Relaxed structures: Sr2CuO2Br2

Films of Sr2CuO2Br2 with (100) faces were cut to different thicknesses. Each has the bulk's composition, and bare surfaces. The in-plane lattice was held at the bulk's, and all atoms relaxed.

Sr2CuO2Br2 (I4/mmm), relaxed in PBE (Quantum ESPRESSO):
{"group": "I4/mmm", "cell": {"a": 3.996, "c": 19.18}, "sites": [["Br", "4e", 0, 0, 0.1652], ["Cu", "2a", 0, 0, 0], ["O", "4c", 0, 0.5, 0], ["Sr", "4e", 0, 0, 0.4116]]}

The (100) surface of Sr2CuO2Br2 (I4/mmm), 4.0 Å film, relaxed in PBE (Quantum ESPRESSO):
14
Lattice="19.1378 0 0 0 3.9954 0 0 0 14.9961" pbc="T T F"
O 9.569 0 5.287
Cu 9.569 1.998 5.297
Br 5.908 1.998 5.899
Br 13.23 1.998 5.899
Sr 7.812 0 6.941
Sr 11.326 0 6.941
O 9.569 1.998 7.225
O 0 0 7.771
Sr 1.757 1.998 8.055
Sr 17.381 1.998 8.055
Br 3.661 0 9.097
Br 15.477 0 9.097
Cu 0 0 9.699
O 0 1.998 9.709

The (100) surface of Sr2CuO2Br2 (I4/mmm), 6.0 Å film, relaxed in PBE (Quantum ESPRESSO):
21
Lattice="19.1378 0 0 0 3.9954 0 0 0 16.9923" pbc="T T F"
O 0 0 6.312
O 9.569 0 6.55
Sr 1.66 1.998 6.618
Br 6.037 1.998 6.56
Cu 9.569 1.998 6.594
Br 13.101 1.998 6.56
Sr 17.477 1.998 6.618
Cu 0 0 8.496
Br 3.114 0 8.496
Sr 7.673 0 8.496
Sr 11.464 0 8.496
Br 16.024 0 8.496
O 0 1.998 8.496
O 9.569 1.998 8.496
O 9.569 0 10.442
Sr 1.66 1.998 10.374
Br 6.037 1.998 10.432
Cu 9.569 1.998 10.398
Br 13.101 1.998 10.432
Sr 17.477 1.998 10.374
O 0 0 10.68

The (100) surface of Sr2CuO2Br2 (I4/mmm), 8.0 Å film, relaxed in PBE (Quantum ESPRESSO):
28
Lattice="19.1378 0 0 0 3.9954 0 0 0 18.9884" pbc="T T F"
O 9.569 0 5.88
Cu 9.569 1.998 5.909
Br 6.024 1.998 6.142
Br 13.113 1.998 6.142
O 0 0 7.108
Sr 1.667 1.998 7.32
Sr 17.471 1.998 7.32
Sr 7.773 0 7.617
Sr 11.365 0 7.617
O 9.569 1.998 7.909
Br 3.177 0 8.978
Br 15.961 0 8.978
O 0 1.998 9.096
Cu 0 0 9.169
Cu 9.569 1.998 9.819
O 9.569 0 9.893
Br 6.392 1.998 10.01
Br 12.746 1.998 10.01
O 0 0 11.08
Sr 1.796 1.998 11.371
Sr 17.342 1.998 11.371
Sr 7.902 0 11.668
Sr 11.236 0 11.668
O 9.569 1.998 11.881
Br 3.545 0 12.846
Br 15.593 0 12.846
Cu 0 0 13.08
O 0 1.998 13.108

The (100) surface of Sr2CuO2Br2 (I4/mmm), 10.0 Å film, relaxed in PBE (Quantum ESPRESSO):
35
Lattice="19.1378 0 0 0 3.9954 0 0 0 20.9846" pbc="T T F"
Br 7.061 1.998 6.132
Br 12.077 1.998 6.132
O 0 0 6.235
Cu 9.569 1.998 6.387
O 9.569 0 6.643
Sr 1.605 1.998 6.613
Sr 17.533 1.998 6.613
Br 3.204 0 8.328
Br 15.934 0 8.328
Cu 0 0 8.434
Sr 7.889 0 8.417
Sr 11.249 0 8.417
O 0 1.998 8.441
O 9.569 1.998 8.631
O 0 0 10.492
O 9.569 0 10.492
Sr 1.658 1.998 10.492
Br 6.251 1.998 10.492
Cu 9.569 1.998 10.492
Br 12.887 1.998 10.492
Sr 17.48 1.998 10.492
O 9.569 1.998 12.354
O 0 1.998 12.544
Cu 0 0 12.55
Sr 7.889 0 12.567
Sr 11.249 0 12.567
Br 3.204 0 12.656
Br 15.934 0 12.656
O 9.569 0 14.341
Sr 1.605 1.998 14.371
Sr 17.533 1.998 14.371
Cu 9.569 1.998 14.597
O 0 0 14.749
Br 7.061 1.998 14.853
Br 12.077 1.998 14.853
